Relaxed structures: Sr4Pt

In Sr4Pt, a fraction x of the Pt atoms was replaced by Au. Every composition used one cell of 10 atoms with 2 of these sites, and the atoms and the lattice relaxed.

Sr4Pt (P2/m), relaxed in r2SCAN (our DFT code):
{"group": "P2/m", "cell": {"a": 7.119, "b": 4.454, "c": 7.301, "beta": 90.93}, "sites": [["Pt", "1a", 0, 0, 0], ["Sr", "2m", 0.2572, 0, 0.6867], ["Sr", "2n", 0.224, 0.5, 0.1726]]}

Sr4Pt (P2/m), relaxed in r2SCAN+SOC (our DFT code):
{"group": "P2/m", "cell": {"a": 7.116, "b": 4.467, "c": 7.284, "beta": 91.2}, "sites": [["Pt", "1a", 0, 0, 0], ["Sr", "2m", 0.2575, 0, 0.6879], ["Sr", "2n", 0.223, 0.5, 0.1731]]}

Sr4Pt (P2/m), relaxed in MS-B86bl (VASP):
{"group": "P2/m", "cell": {"a": 7.204, "b": 4.515, "c": 7.397, "beta": 90.83}, "sites": [["Pt", "1a", 0, 0, 0], ["Sr", "2m", 0.2558, 0, 0.6876], ["Sr", "2n", 0.2223, 0.5, 0.1706]]}

Sr8PtAu (C2/m), relaxed in PBEsol (our DFT code):
{"group": "C2/m", "cell": {"a": 14.012, "b": 8.852, "c": 9.949, "beta": 133.5}, "sites": [["Au", "2a", 0, 0, 0], ["Pt", "2b", 0, 0.5, 0], ["Sr", "4i", 0.2075, 0.5, 0.6735], ["Sr", "4i", 0.2143, 0, 0.6811], ["Sr", "8j", 0.0316, 0.2579, 0.8286]]}

Sr8PtAu (C2/m), relaxed in r2SCAN+SOC (our DFT code):
{"group": "C2/m", "cell": {"a": 14.318, "b": 9.015, "c": 10.23, "beta": 133.96}, "sites": [["Au", "2a", 0, 0, 0], ["Pt", "2b", 0, 0.5, 0], ["Sr", "4i", 0.2082, 0.5, 0.676], ["Sr", "4i", 0.2147, 0, 0.6834], ["Sr", "8j", 0.0297, 0.2576, 0.8302]]}

Sr8PtAu (C2/m), relaxed in MS-B86bl (VASP):
{"group": "C2/m", "cell": {"a": 14.482, "b": 9.123, "c": 10.39, "beta": 133.92}, "sites": [["Au", "2a", 0, 0, 0], ["Pt", "2b", 0, 0.5, 0], ["Sr", "4i", 0.2083, 0.5, 0.6756], ["Sr", "4i", 0.2156, 0, 0.6842], ["Sr", "8j", 0.0302, 0.2583, 0.8318]]}

Sr8PtAu (C2/m), relaxed in HSE06 (our DFT code):
{"group": "C2/m", "cell": {"a": 14.364, "b": 9.071, "c": 10.288, "beta": 133.94}, "sites": [["Au", "2a", 0, 0, 0], ["Pt", "2b", 0, 0.5, 0], ["Sr", "4i", 0.2067, 0.5, 0.6734], ["Sr", "4i", 0.2145, 0, 0.6828], ["Sr", "8j", 0.0305, 0.2591, 0.8305]]}

Sr4Au (P2/m), relaxed in r2SCAN (our DFT code):
{"group": "P2/m", "cell": {"a": 7.196, "b": 4.506, "c": 7.501, "beta": 90.13}, "sites": [["Au", "1a", 0, 0, 0], ["Sr", "2m", 0.2555, 0, 0.672], ["Sr", "2n", 0.2397, 0.5, 0.1691]]}

Sr4Au (P2/m), relaxed in PBEsol (our DFT code):
{"group": "P2/m", "cell": {"a": 7.044, "b": 4.43, "c": 7.333, "beta": 90.67}, "sites": [["Au", "1a", 0, 0, 0], ["Sr", "2m", 0.2545, 0, 0.6702], ["Sr", "2n", 0.2436, 0.5, 0.1698]]}

Sr4Au (P2/m), relaxed in MS-B86bl (VASP):
{"group": "P2/m", "cell": {"a": 7.279, "b": 4.562, "c": 7.606, "beta": 90.06}, "sites": [["Au", "1a", 0, 0, 0], ["Sr", "2m", 0.2552, 0, 0.6731], ["Sr", "2n", 0.2375, 0.5, 0.1682]]}

Sr4Au (P2/m), relaxed in HSE06 (our DFT code):
{"group": "P2/m", "cell": {"a": 7.224, "b": 4.535, "c": 7.546, "beta": 90.12}, "sites": [["Au", "1a", 0, 0, 0], ["Sr", "2m", 0.256, 0, 0.3293], ["Sr", "2n", 0.2405, 0.5, 0.831]]}
